Relaxed structures: PbMoO4

In PbMoO4, a fraction x of the Pb atoms was replaced by Ca. Every composition used one cell of 12 atoms with 2 of these sites, and the atoms and the lattice relaxed.

PbMoO4 (I41/a), relaxed in r2SCAN+rVV10 (our DFT code):
{"group": "I4_1/a", "origin": 2, "cell": {"a": 5.428, "c": 11.964}, "sites": [["Mo", "4b", 0, 0.25, 0.625], ["O", "16f", 0.1411, 0.4833, 0.707], ["Pb", "4a", 0, 0.25, 0.125]]}

CaPbMo2O8 (I-4), relaxed in r2SCAN+rVV10 (our DFT code):
{"group": "I-4", "cell": {"a": 5.322, "c": 11.648}, "sites": [["Ca", "2d", 0, 0.5, 0.75], ["Mo", "2b", 0, 0, 0.5], ["Mo", "2c", 0, 0.5, 0.25], ["O", "8g", 0.1368, 0.2401, 0.5858], ["O", "8g", 0.1552, 0.7357, 0.1688], ["Pb", "2a", 0, 0, 0]]}

CaMoO4 (I41/a), relaxed in r2SCAN (our DFT code):
{"group": "I4_1/a", "origin": 2, "cell": {"a": 5.226, "c": 11.383}, "sites": [["Ca", "4b", 0, 0.25, 0.625], ["Mo", "4a", 0, 0.25, 0.125], ["O", "16f", 0.1505, 0.4925, 0.2098]]}

CaMoO4 (I41/a), relaxed in LDA (CP2K):
{"group": "I4_1/a", "origin": 2, "cell": {"a": 5.157, "c": 11.139}, "sites": [["Ca", "4a", 0, 0.25, 0.125], ["Mo", "4b", 0, 0.25, 0.625], ["O", "16f", 0.158, 0.4932, 0.7122]]}
